Relaxed structures: Ru2Si

In Ru2Si, one Si atom in 8 was replaced by Li, Fe or Ni. All runs used one cell of 24 atoms, in which the atoms and the lattice relaxed.

Ru2Si (Pnma), relaxed in HSE06:
{"group": "Pnma", "cell": {"a": 5.238, "b": 3.993, "c": 7.333}, "sites": [["Ru", "4c", 0.0119, 0.75, 0.2134], ["Ru", "4c", 0.1661, 0.75, 0.566], ["Si", "4c", 0.1992, 0.75, 0.9047]]}

Ru2Si (Pnma), relaxed in HISS:
{"group": "Pnma", "cell": {"a": 5.211, "b": 3.978, "c": 7.301}, "sites": [["Ru", "4c", 0.0124, 0.25, 0.2139], ["Ru", "4c", 0.1666, 0.25, 0.5665], ["Si", "4c", 0.1987, 0.25, 0.9055]]}

Li substituting for Si in Ru2Si (Pnma), 1 in 8, relaxed in r2SCAN:
24
Lattice="-5.2272 4.0061 0.0249 5.2272 4.0061 -0.0249 0.0356 -4.0061 -7.4132" pbc="T T T"
Ru 3.503 1.002 -6.97
Ru -1.683 1.002 -6.935
Si -4.063 1.002 -6.568
Si 1.047 1.002 -6.628
Ru -0.089 -0.993 -5.833
Ru -0.089 2.996 -5.833
Ru 2.542 -0.921 -5.34
Ru 2.542 2.924 -5.34
Li -1.66 1.002 -4.46
Si 3.692 1.002 -4.437
Ru 0.885 5.008 -4.193
Ru 0.872 1.002 -4.109
Ru -0.838 -0.986 -3.228
Ru -0.838 2.989 -3.228
Si -3.536 2.958 -3.019
Si 1.691 3.052 -3.044
Ru -2.495 1.002 -2.073
Ru 2.697 1.002 -2.141
Ru 0.096 5.008 -1.58
Ru 0.095 1.002 -1.536
Si 4.17 2.995 -0.763
Si -1.057 3.014 -0.738
Ru -3.528 3.017 -0.482
Ru 1.699 2.993 -0.507

Li substituting for Si in Ru2Si (Pnma), 1 in 8, relaxed in PBEsol:
24
Lattice="-5.2 3.9952 0.0201 5.2 3.9952 -0.0201 0.0287 -3.9952 -7.395" pbc="T T T"
Ru -1.685 0.999 -6.917
Ru 3.487 0.999 -6.949
Si -4.074 0.999 -6.568
Si 1.035 0.999 -6.616
Ru -0.097 -0.985 -5.811
Ru -0.097 2.983 -5.811
Ru 2.521 -0.927 -5.323
Ru 2.521 2.924 -5.323
Li -1.646 0.999 -4.453
Si 3.657 0.999 -4.427
Ru 0.879 4.994 -4.181
Ru 0.868 0.999 -4.104
Ru -0.841 -0.984 -3.224
Ru -0.841 2.981 -3.224
Si -3.527 2.955 -3.003
Si 1.673 3.038 -3.024
Ru -2.48 0.999 -2.074
Ru 2.688 0.999 -2.126
Ru 0.1 4.994 -1.58
Ru 0.1 0.999 -1.545
Si 4.158 2.988 -0.759
Si -1.042 3.005 -0.739
Ru -3.506 3.007 -0.479
Ru 1.694 2.986 -0.499

Li substituting for Si in Ru2Si (Pnma), 1 in 8, relaxed in HSE06:
24
Lattice="-5.209 3.9858 0.0233 5.209 3.9858 -0.0233 0.0334 -3.9858 -7.3628" pbc="T T T"
Ru -1.68 0.996 -6.889
Ru 3.48 0.996 -6.929
Si 1.028 0.996 -6.6
Si -4.047 0.996 -6.522
Ru -0.074 -0.991 -5.785
Ru -0.074 2.984 -5.785
Ru 2.546 -0.918 -5.307
Ru 2.546 2.91 -5.307
Li -1.672 0.996 -4.432
Si 3.684 0.996 -4.398
Ru 0.879 4.982 -4.158
Ru 0.854 0.996 -4.084
Ru -0.839 -0.975 -3.211
Ru -0.839 2.968 -3.211
Si -3.521 2.941 -3.006
Si 1.688 3.037 -3.029
Ru 2.668 0.996 -2.129
Ru -2.5 0.996 -2.048
Ru 0.077 4.982 -1.586
Ru 0.085 0.996 -1.523
Si -1.042 3.002 -0.72
Si 4.167 2.977 -0.743
Ru -3.507 3.003 -0.476
Ru 1.702 2.976 -0.499

Fe substituting for Si in Ru2Si (Pnma), 1 in 8, relaxed in r2SCAN:
24
Lattice="-5.2306 3.9904 -0.0523 5.2306 3.9904 0.0523 -0.0749 -3.9904 -7.4383" pbc="T T T"
Ru -1.857 0.998 -6.947
Ru 3.442 0.998 -6.901
Si -4.287 0.998 -6.736
Si 0.993 0.998 -6.725
Ru -0.212 -0.864 -5.79
Ru -0.212 2.859 -5.79
Ru -2.764 3.003 -5.326
Ru 2.467 2.983 -5.273
Fe -1.494 0.998 -4.582
Si 3.631 0.998 -4.424
Ru 0.869 0.998 -4.156
Ru 0.842 4.988 -4.235
Ru -0.922 -0.994 -3.279
Ru -0.922 2.989 -3.279
Si -3.661 2.952 -3.006
Si 1.57 3.034 -2.954
Ru -2.51 0.998 -2.175
Ru 2.691 0.998 -2.131
Ru 0.091 0.998 -1.563
Ru 0.06 4.988 -1.566
Si -1.065 2.996 -0.753
Si 4.165 2.99 -0.7
Ru -3.523 3.002 -0.511
Ru 1.708 2.983 -0.458

Fe substituting for Si in Ru2Si (Pnma), 1 in 8, relaxed in PBEsol:
24
Lattice="-5.2034 3.9791 -0.0509 5.2034 3.9791 0.0509 -0.0726 -3.9791 -7.4255" pbc="T T T"
Ru -1.842 0.995 -6.942
Ru 3.431 0.995 -6.893
Si -4.274 0.995 -6.717
Si 0.987 0.995 -6.71
Ru -0.213 -0.859 -5.774
Ru -0.213 2.848 -5.774
Ru -2.755 2.993 -5.323
Ru 2.448 2.976 -5.272
Fe -1.501 0.995 -4.576
Si 3.604 0.995 -4.423
Ru 0.847 4.974 -4.226
Ru 0.864 0.995 -4.147
Ru -0.919 -0.992 -3.271
Ru -0.919 2.981 -3.271
Si -3.638 2.946 -2.996
Si 1.566 3.023 -2.945
Ru -2.49 0.995 -2.169
Ru 2.684 0.995 -2.125
Ru 0.098 0.995 -1.565
Ru 0.069 4.974 -1.571
Si -1.05 2.988 -0.754
Si 4.153 2.981 -0.703
Ru -3.506 2.995 -0.506
Ru 1.697 2.973 -0.455

Fe substituting for Si in Ru2Si (Pnma), 1 in 8, relaxed in HSE06:
24
Lattice="-5.2172 3.9743 -0.0515 5.2172 3.9743 0.0515 -0.0742 -3.9743 -7.3721" pbc="T T T"
Ru -1.851 0.994 -6.879
Ru 3.416 0.994 -6.837
Si -4.267 0.994 -6.685
Si 0.976 0.994 -6.678
Ru -0.211 -0.86 -5.732
Ru -0.211 2.847 -5.732
Ru -2.743 2.981 -5.285
Ru 2.474 2.98 -5.233
Fe -1.463 0.994 -4.536
Si 3.622 0.994 -4.356
Ru 0.82 4.968 -4.188
Ru 0.868 0.994 -4.122
Ru -0.913 -0.979 -3.259
Ru -0.913 2.967 -3.259
Si -3.64 2.938 -2.996
Si 1.578 3.023 -2.944
Ru -2.513 0.994 -2.138
Ru 2.665 0.994 -2.104
Ru 0.045 4.968 -1.562
Ru 0.082 0.994 -1.54
Si -1.061 2.984 -0.741
Si 4.156 2.978 -0.69
Ru -3.512 2.985 -0.509
Ru 1.705 2.977 -0.457

Ni substituting for Si in Ru2Si (Pnma), 1 in 8, relaxed in r2SCAN:
24
Lattice="-5.2163 4.0052 -0.0323 5.2163 4.0052 0.0323 -0.0462 -4.0052 -7.4307" pbc="T T T"
Ru -1.791 1.001 -6.952
Ru 3.436 1.001 -6.941
Si -4.223 1.001 -6.68
Si 0.984 1.001 -6.693
Ru -0.159 -0.942 -5.825
Ru -0.159 2.944 -5.825
Ru 2.472 2.951 -5.3
Ru -2.744 3.057 -5.333
Ni -1.634 1.001 -4.486
Si 3.638 1.001 -4.435
Ru 0.878 5.006 -4.202
Ru 0.856 1.001 -4.144
Ru -0.908 -1.006 -3.259
Ru -0.908 3.009 -3.259
Si -3.627 2.976 -3.012
Si 1.589 3.031 -2.98
Ru -2.495 1.001 -2.14
Ru 2.695 1.001 -2.126
Ru 0.104 1.001 -1.557
Ru 0.086 5.006 -1.573
Si -1.037 3.013 -0.746
Si 4.179 2.995 -0.713
Ru -3.5 3.016 -0.51
Ru 1.716 2.992 -0.477

Ni substituting for Si in Ru2Si (Pnma), 1 in 8, relaxed in PBEsol:
24
Lattice="-5.1926 3.9918 -0.0375 5.1926 3.9918 0.0375 -0.0534 -3.9918 -7.418" pbc="T T T"
Ru -1.797 0.998 -6.948
Ru 3.419 0.998 -6.925
Si -4.232 0.998 -6.677
Si 0.973 0.998 -6.684
Ru -0.176 -0.922 -5.802
Ru -0.176 2.918 -5.802
Ru 2.451 2.947 -5.29
Ru -2.742 3.041 -5.327
Ni -1.609 0.998 -4.499
Si 3.608 0.998 -4.428
Ru 0.871 4.99 -4.2
Ru 0.861 0.998 -4.134
Ru -0.909 -1.003 -3.252
Ru -0.909 2.999 -3.252
Si -3.615 2.964 -3
Si 1.578 3.024 -2.963
Ru -2.478 0.998 -2.144
Ru 2.688 0.998 -2.115
Ru 0.107 0.998 -1.562
Ru 0.09 4.99 -1.578
Si -1.027 3.002 -0.748
Si 4.165 2.986 -0.71
Ru -3.487 3.006 -0.507
Ru 1.706 2.981 -0.469

Ni substituting for Si in Ru2Si (Pnma), 1 in 8, relaxed in HSE06:
24
Lattice="-5.197 3.9923 -0.0126 5.197 3.9923 0.0126 -0.0184 -3.9923 -7.3724" pbc="T T T"
Ru -1.719 0.998 -6.886
Ru 3.419 0.998 -6.921
Si -4.124 0.998 -6.592
Si 0.972 0.998 -6.636
Ru -0.102 -1.004 -5.793
Ru -0.102 3 -5.793
Ru 2.492 -0.932 -5.287
Ru 2.492 2.928 -5.287
Ni -1.703 0.998 -4.376
Si 3.647 0.998 -4.408
Ru 0.803 0.998 -4.127
Ru 0.894 4.99 -4.136
Ru -0.892 -1.001 -3.246
Ru -0.892 2.997 -3.246
Si -3.591 2.988 -3.001
Si 1.606 3 -2.989
Ru -2.5 0.998 -2.08
Ru 2.671 0.998 -2.116
Ru 0.084 4.99 -1.57
Ru 0.102 0.998 -1.533
Si -1.014 3.011 -0.724
Si 4.183 2.977 -0.712
Ru -3.473 3.008 -0.505
Ru 1.724 2.981 -0.493

Ni substituting for Si in Ru2Si (Pnma), 1 in 8, relaxed in HISS:
24
Lattice="-5.1831 3.9761 -0.004 5.1831 3.9761 0.004 -0.0062 -3.9761 -7.3297" pbc="T T T"
Ru -1.685 0.994 -6.851
Ru 3.419 0.994 -6.887
Si 0.981 0.994 -6.596
Si -4.072 0.994 -6.542
Ru -0.084 -1.014 -5.759
Ru -0.084 3.002 -5.759
Ru 2.491 -0.92 -5.262
Ru 2.491 2.908 -5.262
Si 3.653 0.994 -4.383
Ni -1.695 0.994 -4.34
Ru 0.787 0.994 -4.116
Ru 0.889 4.97 -4.11
Ru -0.892 -0.991 -3.221
Ru -0.892 2.979 -3.221
Si -3.583 2.979 -2.986
Si 1.6 2.985 -2.982
Ru -2.491 0.994 -2.06
Ru 2.659 0.994 -2.115
Ru 0.084 4.97 -1.568
Ru 0.103 0.994 -1.519
Si -1.008 2.999 -0.713
Si 4.175 2.965 -0.709
Ru -3.461 2.994 -0.499
Ru 1.722 2.97 -0.495
